Relaxed structures: PbCdPF

One point defect at a time was put into PbCdPF: Pb-on-P antisite; Pb vacancy; Cd-on-Pb antisite. The perfect cell has 32 atoms. Its lattice was held, and the atoms relaxed.

PbCdPF (P4/nmm), relaxed in r2SCAN+rVV10:
{"group": "P4/nmm", "origin": 2, "cell": {"a": 4.181, "c": 9.088}, "sites": [["Cd", "2b", 0.25, 0.75, 0.5], ["F", "2a", 0.25, 0.75, 0], ["P", "2c", 0.25, 0.25, 0.3134], ["Pb", "2c", 0.25, 0.25, 0.8424]]}

A neutral Pb-on-P antisite in PbCdPF (P4/nmm), 32-atom cell, spin-polarized, relaxed in r2SCAN+rVV10:
{"group": "I4mm", "cell": {"a": 8.362, "c": 18.175}, "sites": [["Cd", "8d", 0, 0.25, 0.0012], ["Cd", "8d", 0, 0.2501, 0.5046], ["F", "8d", 0, 0.2456, 0.7459], ["F", "8d", 0, 0.2614, 0.2512], ["P", "2a", 0, 0, 0.9065], ["P", "4b", 0, 0.5, 0.4096], ["P", "8c", 0.2451, 0.2451, 0.0957], ["Pb", "2a", 0, 0, 0.1752], ["Pb", "2a", 0, 0, 0.3892], ["Pb", "2a", 0, 0, 0.6656], ["Pb", "4b", 0, 0.5, 0.1711], ["Pb", "8c", 0.2397, 0.2397, 0.827]]}

A neutral Pb-on-P antisite in PbCdPF (P4/nmm), 32-atom cell, spin-polarized, relaxed in rVV10:
{"group": "I4mm", "cell": {"a": 8.491, "c": 18.513}, "sites": [["Cd", "8d", 0, 0.2499, 0.5044], ["Cd", "8d", 0, 0.2502, 0.0017], ["F", "8d", 0, 0.2457, 0.7454], ["F", "8d", 0, 0.2603, 0.2515], ["P", "2a", 0, 0, 0.9063], ["P", "4b", 0, 0.5, 0.4092], ["P", "8c", 0.245, 0.245, 0.0965], ["Pb", "2a", 0, 0, 0.176], ["Pb", "2a", 0, 0, 0.3868], ["Pb", "2a", 0, 0, 0.6647], ["Pb", "4b", 0, 0.5, 0.1715], ["Pb", "8c", 0.2384, 0.2384, 0.8267]]}

A neutral Pb vacancy in PbCdPF (P4/nmm), 32-atom cell, relaxed in r2SCAN+rVV10:
{"group": "I4mm", "cell": {"a": 8.362, "c": 18.175}, "sites": [["Cd", "8d", 0, 0.2475, 0.9967], ["Cd", "8d", 0, 0.2495, 0.5062], ["F", "8d", 0, 0.2479, 0.2498], ["F", "8d", 0, 0.2719, 0.7526], ["P", "2a", 0, 0, 0.4147], ["P", "2a", 0, 0, 0.8998], ["P", "4b", 0, 0.5, 0.4106], ["P", "8c", 0.2426, 0.2426, 0.0924], ["Pb", "2a", 0, 0, 0.1695], ["Pb", "4b", 0, 0.5, 0.1721], ["Pb", "8c", 0.2422, 0.2422, 0.8221]]}

A neutral Pb vacancy in PbCdPF (P4/nmm), 32-atom cell, relaxed in rVV10:
{"group": "I4mm", "cell": {"a": 8.491, "c": 18.513}, "sites": [["Cd", "8d", 0, 0.2473, 0.9965], ["Cd", "8d", 0, 0.2495, 0.5067], ["F", "8d", 0, 0.2474, 0.25], ["F", "8d", 0, 0.271, 0.7523], ["P", "2a", 0, 0, 0.4145], ["P", "2a", 0, 0, 0.8985], ["P", "4b", 0, 0.5, 0.4102], ["P", "8c", 0.2424, 0.2424, 0.093], ["Pb", "2a", 0, 0, 0.17], ["Pb", "4b", 0, 0.5, 0.1721], ["Pb", "8c", 0.2423, 0.2423, 0.8217]]}

A neutral Cd-on-Pb antisite in PbCdPF (P4/nmm), 32-atom cell, relaxed in r2SCAN+rVV10:
{"group": "I4mm", "cell": {"a": 8.362, "c": 18.175}, "sites": [["Cd", "2a", 0, 0, 0.6729], ["Cd", "8d", 0, 0.2475, 0.497], ["Cd", "8d", 0, 0.253, 0.0043], ["F", "8d", 0, 0.2386, 0.7479], ["F", "8d", 0, 0.2515, 0.2497], ["P", "2a", 0, 0, 0.4033], ["P", "2a", 0, 0, 0.9134], ["P", "4b", 0, 0.5, 0.4071], ["P", "8c", 0.2422, 0.2422, 0.5953], ["Pb", "2a", 0, 0, 0.1739], ["Pb", "4b", 0, 0.5, 0.1697], ["Pb", "8c", 0.2452, 0.2452, 0.8266]]}

A neutral Cd-on-Pb antisite in PbCdPF (P4/nmm), 32-atom cell, relaxed in rVV10:
{"group": "I4mm", "cell": {"a": 8.491, "c": 18.513}, "sites": [["Cd", "2a", 0, 0, 0.6701], ["Cd", "8d", 0, 0.2476, 0.4964], ["Cd", "8d", 0, 0.2534, 0.0047], ["F", "8d", 0, 0.2414, 0.7487], ["F", "8d", 0, 0.2511, 0.2497], ["P", "2a", 0, 0, 0.4024], ["P", "2a", 0, 0, 0.9137], ["P", "4b", 0, 0.5, 0.4067], ["P", "8c", 0.2412, 0.2412, 0.5959], ["Pb", "2a", 0, 0, 0.1738], ["Pb", "4b", 0, 0.5, 0.1703], ["Pb", "8c", 0.2451, 0.2451, 0.826]]}
